Relaxed structures: W2MoS3Se3

Biaxial strain was applied to W2MoS3Se3 in the (001) plane. Positive strain is tensile. Indices refer to the conventional cell of the ordered crystal (Cm). The atoms and the rest of the lattice relaxed, so that the only stress is the imposed one.

W2MoS3Se3 (Cm), -1.6% biaxial strain in the (001) plane, relaxed in PBE+D3(BJ) (GPAW):
{"group": "Cm", "cell": {"a": 12.385, "b": 3.167, "c": 9.671, "beta": 120.87}, "sites": [["Mo", "2a", 0.332, 0, 0.6642], ["S", "2a", 0.1099, 0, 0.472], ["S", "2a", 0.3398, 0, 0.4203], ["S", "2a", 0.4992, 0.5, 0.7482], ["Se", "2a", 0.1786, 0.5, 0.0807], ["Se", "2a", 0.2611, 0.5, 0.8043], ["Se", "2a", 0.4357, 0, 0.1454], ["W", "2a", 0.1715, 0.5, 0.3384], ["W", "2a", 0.4974, 0.5, 0.9952]]}

W2MoS3Se3 (Cm), -0.8% biaxial strain in the (001) plane, relaxed in PBE+D3(BJ) (GPAW):
{"group": "Cm", "cell": {"a": 12.486, "b": 3.193, "c": 9.687, "beta": 121.24}, "sites": [["Mo", "2a", 0.3321, 0, 0.6645], ["S", "2a", 0.1109, 0, 0.4716], ["S", "2a", 0.3385, 0, 0.4202], ["S", "2a", 0.4981, 0.5, 0.7483], ["Se", "2a", 0.1775, 0.5, 0.0808], ["Se", "2a", 0.2622, 0.5, 0.8041], ["Se", "2a", 0.4366, 0, 0.145], ["W", "2a", 0.1716, 0.5, 0.3386], ["W", "2a", 0.4976, 0.5, 0.9956]]}

W2MoS3Se3 (Cm), +0.8% biaxial strain in the (001) plane, relaxed in PBE+D3(BJ) (GPAW):
{"group": "Cm", "cell": {"a": 12.687, "b": 3.244, "c": 9.715, "beta": 121.92}, "sites": [["Mo", "2a", 0.1676, 0.5, 0.3349], ["S", "2a", 0.0043, 0, 0.2517], ["S", "2a", 0.1642, 0.5, 0.58], ["S", "2a", 0.3869, 0.5, 0.529], ["Se", "2a", 0.0614, 0.5, 0.8556], ["Se", "2a", 0.2354, 0, 0.1962], ["Se", "2a", 0.3248, 0, 0.9193], ["W", "2a", 0.002, 0, 0.0036], ["W", "2a", 0.3283, 0, 0.6609]]}

W2MoS3Se3 (Cm), +1.6% biaxial strain in the (001) plane, relaxed in PBE+D3(BJ) (GPAW):
{"group": "Cm", "cell": {"a": 12.788, "b": 3.27, "c": 9.727, "beta": 122.23}, "sites": [["Mo", "2a", 0.1675, 0.5, 0.3347], ["S", "2a", 0.0055, 0, 0.2519], ["S", "2a", 0.1655, 0.5, 0.5803], ["S", "2a", 0.3858, 0.5, 0.5291], ["Se", "2a", 0.0603, 0.5, 0.8557], ["Se", "2a", 0.2342, 0, 0.1963], ["Se", "2a", 0.326, 0, 0.9195], ["W", "2a", 0.0018, 0, 0.0032], ["W", "2a", 0.3282, 0, 0.6606]]}

W2MoS3Se3 (Cm), +1.6% biaxial strain in the (001) plane, other dimensions held, relaxed in PBE+D3(BJ) (GPAW):
{"group": "Cm", "cell": {"a": 12.788, "b": 3.27, "c": 9.744, "beta": 121.99}, "sites": [["Mo", "2a", 0.1676, 0.5, 0.3349], ["S", "2a", 0.0057, 0, 0.2521], ["S", "2a", 0.1658, 0.5, 0.5805], ["S", "2a", 0.3855, 0.5, 0.5287], ["Se", "2a", 0.0599, 0.5, 0.8554], ["Se", "2a", 0.2338, 0, 0.1959], ["Se", "2a", 0.3263, 0, 0.9197], ["W", "2a", 0.0019, 0, 0.0035], ["W", "2a", 0.3282, 0, 0.6607]]}
